Crystal record: Hf2Zr3O10 (C2/m)

The starting structure is that of ZrO2 (Fm-3m), with 2/5 of the Zr replaced by Hf in one ordered arrangement.

How was it computed?
Structure relaxed by PBE in the program VASP. Relaxed separately: the machine-learned potential SevenNet-l3i5.

Computing times, on virtual CPUs of a shared server
Method | k-points | One run
PBE (VASP) | 7×7×7 | 2.7 min on 6 CPUs
SevenNet-l3i5 | n/a | under 1 s on 1 CPU
One run is the wall time to compute the 15-atom cell from scratch, at fixed geometry with those k-points, plus any analysis of its bands, orbitals and charges, which differs between methods.

A machine-learned potential finds that this structure, once disturbed, distorts and gains at least 35 meV per atom.

What does the calculation predict?
Property | PBE | SevenNet-l3i5
Band gap (eV) | 3.41 | n/a
Formation energy (eV/atom) | −3.425 | −3.352
Volume per atom (Å³) | 11.05 | 11.19
Bulk modulus (GPa) | n/a | 238
Harmonic-mean electron mass (m_e) | 0.906 | n/a

In PBE the gap is indirect; the valence edge is mainly O p; the conduction edge is mainly Zr d.

What is known of its stability?
At 0 K, SevenNet-l3i5 finds it unstable, with imaginary vibration in a supercell of 60 atoms (down to 206i cm⁻¹).

Where are the atoms?
data_Hf2Zr3O10
_symmetry_space_group_name_H-M 'C2/m'
_symmetry_Int_Tables_number 12
_cell_length_a 11.96
_cell_length_b 3.606
_cell_length_c 8.833
_cell_angle_alpha 90
_cell_angle_beta 119.5
_cell_angle_gamma 90
loop_
_atom_site_label
_atom_site_fract_x
_atom_site_fract_y
_atom_site_fract_z
O1 0.3005 0 0.4493
O2 0.1016 0 0.1499
O3 0.4985 0 0.2487
O4 0.7018 0 0.0507
O5 0.1008 0 0.6512
Zr1 0.0999 0 0.4008
Zr2 0 0.5 0
Hf1 0.2998 0 0.1989

Hf has 8 O at 2.19 to 2.21 Å; Zr has 8 O at 2.21 to 2.23 Å.